Relaxed structures: CaBe2As2

In CaBe2As2, every Be atom was replaced by Zn or Cd. Each began in the structure of CaBe2As2, and the atoms and the lattice relaxed within its symmetry.

CaBe2As2 (P-3m1), relaxed in PBE+D3(BJ) (Quantum ESPRESSO):
{"group": "P-3m1", "cell": {"a": 3.83, "c": 6.706}, "sites": [["As", "2d", "1/3", "2/3", 0.7202], ["Be", "2d", "1/3", "2/3", 0.3757], ["Ca", "1a", 0, 0, 0]]}

CaZn2As2 (P-3m1), relaxed in r2SCAN (VASP):
{"group": "P-3m1", "cell": {"a": 4.151, "c": 6.996}, "sites": [["As", "2d", "1/3", "2/3", 0.7403], ["Ca", "1a", 0, 0, 0], ["Zn", "2d", "1/3", "2/3", 0.3691]]}

CaZn2As2 (P-3m1), relaxed in PBE+D3(BJ) (Quantum ESPRESSO):
{"group": "P-3m1", "cell": {"a": 4.127, "c": 6.887}, "sites": [["As", "2d", "1/3", "2/3", 0.7456], ["Ca", "1a", 0, 0, 0], ["Zn", "2d", "1/3", "2/3", 0.3694]]}

CaCd2As2 (P-3m1), relaxed in r2SCAN (VASP):
{"group": "P-3m1", "cell": {"a": 4.412, "c": 7.202}, "sites": [["As", "2d", "1/3", "2/3", 0.7627], ["Ca", "1a", 0, 0, 0], ["Cd", "2d", "1/3", "2/3", 0.3662]]}

CaCd2As2 (P-3m1), relaxed in PBE+D3(BJ) (Quantum ESPRESSO):
{"group": "P-3m1", "cell": {"a": 4.388, "c": 7.079}, "sites": [["As", "2d", "1/3", "2/3", 0.7689], ["Ca", "1a", 0, 0, 0], ["Cd", "2d", "1/3", "2/3", 0.3664]]}
